Magnetic moments of FeZnTi2O6 (P1)

The starting structure is that of MgZnTi2O6 (R3), with Mg replaced by Fe.

VASP relaxed the atoms and the lattice in PBE+U, with PBE PAW potentials (O, Ti_pv, Fe_pv, Zn), a 520 eV cutoff, Gaussian smearing of 0.05 eV, U = 5.3 eV on Fe d and 5×5×5 k-points along the computed cell's own vectors. r2SCAN was run once at that geometry, with no U, from the same starting spins. The spins are collinear and spin–orbit coupling is left out, so no moment has an orbital part. An atom's moment is the part within a sphere round it, so the atoms' moments needn't add up to the cell's. In a test, such moments on V to Ni lay typically 0.2 to 0.4 μB from measured ordered moments. In a test, a search of spin orders like the one below ended with antiparallel spins for three in four known antiferromagnets, and with parallel ones for seven in eight ferromagnets.

Computing times, on virtual CPUs of a shared Intel Xeon server
Method | k-points | Work | Runs | Total CPU time
PBE+U (VASP) | 5×5×5 | 1 cell of 10 atoms, relaxed | 14 | 8.9 h
r2SCAN (VASP) | 5×5×5 | 1 cell of 10 atoms, fixed geometry | 1 | 33 min
A total includes any relaxation, mostly from another method's geometry, and further runs for band edges, spin states, other properties or references, whose cells and meshes can differ.

The PBE+U formation energy is against the pure elements, each relaxed by the same method but with no U on Fe. It includes the fitted corrections of Wang et al. (2021) that the Materials Project uses: −0.687 eV for each O and −2.256 eV for each Fe. In a test on known compounds, such values lay typically 0.05 eV per atom from measured enthalpies, and over 0.18 in one case of ten. It doesn't show whether the crystal is stable against other compounds.

The crystal is triclinic, P1 (No. 1), with a = 5.120 Å, b = 5.131 Å, c = 5.552 Å, α = 91.4°, β = 116.2°, γ = 119.4°. These and the sites are of the conventional cell, and the computed one has 10 atoms.

Element | Site | Position | Spin moment in PBE+U (μB) | Spin moment in r2SCAN (μB)
O | 1a | 0.8311, 0.0558, 0.2648 | 0.01 | 0.03
O | 1a | 0.2114, 0.7769, 0.2533 | 0.02 | 0.04
O | 1a | 0.4876, 0.4352, 0.2612 | 0.01 | 0.02
O | 1a | 0.1643, 0.9539, 0.7272 | 0.01 | 0.03
O | 1a | 0.7721, 0.2209, 0.7326 | 0.01 | 0.03
O | 1a | 0.5057, 0.5679, 0.7289 | 0.02 | 0.04
Ti | 1a | 0.7106, 0.8576, 0.5621 | 0.04 | 0.02
Ti | 1a | 0.2909, 0.1493, 0.4362 | 0.05 | 0.04
Fe | 1a | 0.2888, 0.6477, 0.9309 | 3.73 | 3.64
Zn | 1a | 0.7248, 0.3604, 0.0814 | 0.00 | 0.00

Net spin moment of the 10-atom cell: PBE+U gives 4.00 μB, r2SCAN gives 4.00 μB
Formation energy: PBE+U gives −2.763 eV/atom
Volume: PBE+U gives 10.83 Å³ per atom

In PBE+U the state given has parallel spins, and a gap at the computed k-points. Its spins started with sizes of 0.6 μB on Ti and 5 μB on Fe. The crystal was first relaxed from a start with parallel spins, and two other patterns of signs were then tried at that geometry. The first state was taken further. The nearest other had antiparallel spins that cancel, and lay within 1 meV per atom of Fe of it, above or below. So small a difference leaves the true order open. While the symmetry was kept, the lowest of these states had partly filled d levels and no gap. So it was relaxed again with no symmetry, which lets the d orbitals fill otherwise. That lowered it by 96 meV per atom, and gave the structure and values here. The orders weren't compared again. Any distortions of under 0.02 Å were then averaged out. The crystal started in the space group R3 and ended in P1. That change may belong to this one state at 0 K, and need not be seen in a sample.